Relaxed structures: MnRh2In

Biaxial strain was applied to MnRh2In in the (001) plane. Positive strain is tensile. The atoms and the rest of the lattice relaxed, so that the only stress is the imposed one.

MnRh2In (P4/mmm), spin-polarized, relaxed in optB86b-vdW (VASP):
{"group": "P4/mmm", "cell": {"a": 3.11, "c": 6.246}, "sites": [["In", "1a", 0, 0, 0], ["Mn", "1b", 0, 0, 0.5], ["Rh", "2h", 0.5, 0.5, 0.2684]]}

MnRh2In (P4/mmm), spin-polarized, relaxed in HSE06 (our DFT code):
{"group": "P4/mmm", "cell": {"a": 3.145, "c": 6.228}, "sites": [["In", "1a", 0, 0, 0], ["Mn", "1b", 0, 0, 0.5], ["Rh", "2h", 0.5, 0.5, 0.2564]]}

MnRh2In (P4/mmm), -2% biaxial strain in the (001) plane, spin-polarized, relaxed in r2SCAN (our DFT code):
{"group": "P4/mmm", "cell": {"a": 3.068, "c": 6.364}, "sites": [["In", "1a", 0, 0, 0], ["Mn", "1b", 0, 0, 0.5], ["Rh", "2h", 0.5, 0.5, 0.2632]]}

MnRh2In (P4/mmm), -2% biaxial strain in the (001) plane, spin-polarized, relaxed in PBEsol (our DFT code):
{"group": "P4/mmm", "cell": {"a": 3.028, "c": 6.364}, "sites": [["In", "1a", 0, 0, 0], ["Mn", "1b", 0, 0, 0.5], ["Rh", "2h", 0.5, 0.5, 0.2711]]}

MnRh2In (P4/mmm), -2% biaxial strain in the (001) plane, spin-polarized, relaxed in optB86b-vdW (VASP):
{"group": "P4/mmm", "cell": {"a": 3.048, "c": 6.405}, "sites": [["In", "1a", 0, 0, 0], ["Mn", "1b", 0, 0, 0.5], ["Rh", "2h", 0.5, 0.5, 0.2709]]}

MnRh2In (P4/mmm), -2% biaxial strain in the (001) plane, spin-polarized, relaxed in HSE06 (our DFT code):
{"group": "P4/mmm", "cell": {"a": 3.082, "c": 6.351}, "sites": [["In", "1a", 0, 0, 0], ["Mn", "1b", 0, 0, 0.5], ["Rh", "2h", 0.5, 0.5, 0.2577]]}

MnRh2In (P4/mmm), -1% biaxial strain in the (001) plane, spin-polarized, relaxed in r2SCAN (our DFT code):
{"group": "P4/mmm", "cell": {"a": 3.099, "c": 6.292}, "sites": [["In", "1a", 0, 0, 0], ["Mn", "1b", 0, 0, 0.5], ["Rh", "2h", 0.5, 0.5, 0.2624]]}

MnRh2In (P4/mmm), -1% biaxial strain in the (001) plane, spin-polarized, relaxed in PBEsol (our DFT code):
{"group": "P4/mmm", "cell": {"a": 3.059, "c": 6.273}, "sites": [["In", "1a", 0, 0, 0], ["Mn", "1b", 0, 0, 0.5], ["Rh", "2h", 0.5, 0.5, 0.2697]]}

MnRh2In (P4/mmm), -1% biaxial strain in the (001) plane, spin-polarized, relaxed in optB86b-vdW (VASP):
{"group": "P4/mmm", "cell": {"a": 3.079, "c": 6.317}, "sites": [["In", "1a", 0, 0, 0], ["Mn", "1b", 0, 0, 0.5], ["Rh", "2h", 0.5, 0.5, 0.2695]]}

MnRh2In (P4/mmm), -1% biaxial strain in the (001) plane, spin-polarized, relaxed in HSE06 (our DFT code):
{"group": "P4/mmm", "cell": {"a": 3.114, "c": 6.287}, "sites": [["In", "1a", 0, 0, 0], ["Mn", "1b", 0, 0, 0.5], ["Rh", "2h", 0.5, 0.5, 0.2571]]}

MnRh2In (P4/mmm), +1% biaxial strain in the (001) plane, spin-polarized, relaxed in r2SCAN (our DFT code):
{"group": "P4/mmm", "cell": {"a": 3.162, "c": 6.164}, "sites": [["In", "1a", 0, 0, 0], ["Mn", "1b", 0, 0, 0.5], ["Rh", "2h", 0.5, 0.5, 0.2604]]}

MnRh2In (P4/mmm), +1% biaxial strain in the (001) plane, spin-polarized, relaxed in PBEsol (our DFT code):
{"group": "P4/mmm", "cell": {"a": 3.121, "c": 6.128}, "sites": [["In", "1a", 0, 0, 0], ["Mn", "1b", 0, 0, 0.5], ["Rh", "2h", 0.5, 0.5, 0.2675]]}

MnRh2In (P4/mmm), +1% biaxial strain in the (001) plane, spin-polarized, relaxed in optB86b-vdW (VASP):
{"group": "P4/mmm", "cell": {"a": 3.142, "c": 6.175}, "sites": [["In", "1a", 0, 0, 0], ["Mn", "1b", 0, 0, 0.5], ["Rh", "2h", 0.5, 0.5, 0.2673]]}

MnRh2In (P4/mmm), +1% biaxial strain in the (001) plane, spin-polarized, relaxed in HSE06 (our DFT code):
{"group": "P4/mmm", "cell": {"a": 3.177, "c": 6.173}, "sites": [["In", "1a", 0, 0, 0], ["Mn", "1b", 0, 0, 0.5], ["Rh", "2h", 0.5, 0.5, 0.2557]]}

MnRh2In (P4/mmm), +2% biaxial strain in the (001) plane, spin-polarized, relaxed in r2SCAN (our DFT code):
{"group": "P4/mmm", "cell": {"a": 3.193, "c": 6.106}, "sites": [["In", "1a", 0, 0, 0], ["Mn", "1b", 0, 0, 0.5], ["Rh", "2h", 0.5, 0.5, 0.2595]]}

MnRh2In (P4/mmm), +2% biaxial strain in the (001) plane, spin-polarized, relaxed in PBEsol (our DFT code):
{"group": "P4/mmm", "cell": {"a": 3.152, "c": 6.059}, "sites": [["In", "1a", 0, 0, 0], ["Mn", "1b", 0, 0, 0.5], ["Rh", "2h", 0.5, 0.5, 0.2664]]}

MnRh2In (P4/mmm), +2% biaxial strain in the (001) plane, spin-polarized, relaxed in optB86b-vdW (VASP):
{"group": "P4/mmm", "cell": {"a": 3.173, "c": 6.105}, "sites": [["In", "1a", 0, 0, 0], ["Mn", "1b", 0, 0, 0.5], ["Rh", "2h", 0.5, 0.5, 0.2662]]}

MnRh2In (P4/mmm), +2% biaxial strain in the (001) plane, spin-polarized, relaxed in HSE06 (our DFT code):
{"group": "P4/mmm", "cell": {"a": 3.208, "c": 6.12}, "sites": [["In", "1a", 0, 0, 0], ["Mn", "1b", 0, 0, 0.5], ["Rh", "2h", 0.5, 0.5, 0.255]]}

MnRh2In (P4/mmm), +2% biaxial strain in the (001) plane, other dimensions held, spin-polarized, relaxed in r2SCAN (our DFT code):
{"group": "P4/mmm", "cell": {"a": 3.193, "c": 6.226}, "sites": [["In", "1a", 0, 0, 0], ["Mn", "1b", 0, 0, 0.5], ["Rh", "2h", 0.5, 0.5, 0.2598]]}

MnRh2In (P4/mmm), +2% biaxial strain in the (001) plane, other dimensions held, spin-polarized, relaxed in PBEsol (our DFT code):
{"group": "P4/mmm", "cell": {"a": 3.152, "c": 6.198}, "sites": [["In", "1a", 0, 0, 0], ["Mn", "1b", 0, 0, 0.5], ["Rh", "2h", 0.5, 0.5, 0.2672]]}

MnRh2In (P4/mmm), +2% biaxial strain in the (001) plane, other dimensions held, spin-polarized, relaxed in optB86b-vdW (VASP):
{"group": "P4/mmm", "cell": {"a": 3.173, "c": 6.246}, "sites": [["In", "1a", 0, 0, 0], ["Mn", "1b", 0, 0, 0.5], ["Rh", "2h", 0.5, 0.5, 0.2668]]}

MnRh2In (P4/mmm), +2% biaxial strain in the (001) plane, other dimensions held, spin-polarized, relaxed in HSE06 (our DFT code):
{"group": "P4/mmm", "cell": {"a": 3.208, "c": 6.227}, "sites": [["In", "1a", 0, 0, 0], ["Mn", "1b", 0, 0, 0.5], ["Rh", "2h", 0.5, 0.5, 0.2547]]}
